Crystal record: CaLaTeSe (P4mm)

CaLaTeSe was built from CaLaSe2 (P4/mmm) by making a 2 + 2 superlattice of Se and Te (001) planes.

We optimised the atoms and lattice with plane-wave r2SCAN in our DFT code, keeping the symmetry. For comparison we relaxed it with the hybrid HSE06 (our DFT code), PBEsol (our DFT code) and the machine-learned potential PET-OMAD-S.

Computing times, on virtual CPUs of a shared AMD EPYC server
Method | k-points | One run
r2SCAN (our DFT code) | 8×8×3 | 92 s on 1 CPU
PBEsol (our DFT code) | 8×8×3 | 70 s on 1 CPU
r2SCAN+SOC (our DFT code) | 8×8×3 | 3.4 min on 4 CPUs
MVS (VASP) | 8×8×3 | not given
HSE06 (our DFT code) | 8×8×3 | 3.3 min on 8 CPUs
HSE12 (our DFT code) | 8×8×3 | 4.4 min on 8 CPUs
PET-OMAD-S | n/a | under 1 s on 1 CPU
One run is the wall time to compute the 8-atom cell from scratch, at fixed geometry with those k-points, plus any analysis of its bands, orbitals and charges, which differs between methods.

HSE06 tends to make a metal's bands too wide and its moments too large, so a GGA is often nearer to measurement. The density of states is a broadened average over interpolated bands, and can be 20% or more from the value at the Fermi level itself.

Property | r2SCAN | HSE06 | PBEsol | PET-OMAD-S
Formation energy (eV/atom) | −2.014 | −1.944 | −1.771 | −1.702
Volume per atom (Å³) | 30.55 | 30.26 | 29.26 | 29.18
Bulk modulus (GPa) | n/a | n/a | n/a | 52
Density of states within 0.4 eV of E_F (states/eV per atom) | 0.40 | 0.30 | 0.40 | n/a

It has no band gap in r2SCAN, and the states at the Fermi level are mainly La d. It has none in HSE06 or HSE12 either.

At 0 K, PBEsol finds no imaginary vibration at the zone centre.

The crystal is tetragonal, P4mm (No. 99), with a = 4.424 Å, c = 12.487 Å. Its sites are Ca 1a (0, 0, 0.9922), 1a (0, 0, 0.5120); Te 1a (0, 0, 0.2483), 1b (1/2, 1/2, 0.5001); Se 1a (0, 0, 0.7545), 1b (1/2, 1/2, 0.9967); La 1b (1/2, 1/2, 0.2381), 1b (1/2, 1/2, 0.7580).